Relaxed structures: MnCoNi2

Films of MnCoNi2 with (110) faces were cut to different thicknesses. Each has the bulk's composition, and bare surfaces. Indices refer to the conventional cell of the ordered crystal (Pmmm). On the tetragonal axes of the simpler crystal in which Mn and Co aren't told apart, (110) is of the type {101}. The in-plane lattice was held at the bulk's, and all atoms relaxed.

MnCoNi2 (Pmmm), spin-polarized, not the ground state, relaxed in PBEsol (Quantum ESPRESSO):
{"group": "Pmmm", "cell": {"a": 2.438, "b": 3.498, "c": 4.886}, "sites": [["Co", "1a", 0, 0, 0], ["Mn", "1c", 0, 0, 0.5], ["Ni", "2t", 0.5, 0.5, 0.2461]]}

The (110) surface of MnCoNi2 (Pmmm), 4.1 Å film, spin-polarized, not the ground state, relaxed in PBEsol (Quantum ESPRESSO):
8
Lattice="4.8848 0 0 0 4.2638 0 0 0 15.0269" pbc="T T F"
Mn 2.442 2.911 6.335
Ni 1.207 0.779 6.548
Ni 3.677 0.779 6.548
Co 0 2.892 6.572
Co 0 1.431 8.455
Ni 1.207 3.544 8.479
Ni 3.677 3.544 8.479
Mn 2.442 1.412 8.692

The (110) surface of MnCoNi2 (Pmmm), 6.1 Å film, spin-polarized, not the ground state, relaxed in PBEsol (Quantum ESPRESSO):
12
Lattice="4.8848 0 0 0 4.2638 0 0 0 17.0538" pbc="T T F"
Mn 2.442 2.944 6.276
Ni 1.194 0.791 6.528
Ni 3.691 0.791 6.528
Co 0 2.896 6.586
Co 0 1.461 8.527
Mn 2.442 1.461 8.527
Ni 1.221 3.593 8.527
Ni 3.664 3.593 8.527
Co 0 0.026 10.468
Ni 1.194 2.131 10.526
Ni 3.691 2.131 10.526
Mn 2.442 4.242 10.778

The (110) surface of MnCoNi2 (Pmmm), 8.1 Å film, spin-polarized, not the ground state, relaxed in PBEsol (Quantum ESPRESSO):
16
Lattice="4.8848 0 0 0 4.2638 0 0 0 19.0807" pbc="T T F"
Mn 2.442 2.958 6.243
Ni 1.19 0.795 6.52
Ni 3.695 0.795 6.52
Co 0 2.896 6.592
Co 0 1.48 8.532
Mn 2.442 1.495 8.47
Ni 1.211 3.61 8.522
Ni 3.674 3.61 8.522
Co 0 0.04 10.549
Mn 2.442 0.026 10.61
Ni 1.211 2.174 10.558
Ni 3.674 2.174 10.558
Co 0 2.888 12.489
Ni 1.19 0.726 12.561
Ni 3.695 0.726 12.561
Mn 2.442 2.826 12.838
